Relaxed structures: NiSiAs

In NiSiAs, every Si atom was replaced by Ga or Ge. Each began in the structure of NiSiAs, and the atoms and the lattice relaxed within its symmetry.

NiSiAs (F-43m), relaxed in LDA (VASP):
{"group": "F-43m", "cell": {"a": 5.593}, "sites": [["As", "4c", 0.25, 0.25, 0.25], ["Ni", "4a", 0, 0, 0], ["Si", "4d", 0.25, 0.25, 0.75]]}

NiGaAs (F-43m), held on the lattice of NiSiAs, spin-polarized, relaxed in LDA (VASP):
{"group": "F-43m", "cell": {"a": 5.593}, "sites": [["As", "4c", 0.25, 0.25, 0.25], ["Ga", "4d", 0.25, 0.25, 0.75], ["Ni", "4a", 0, 0, 0]]}
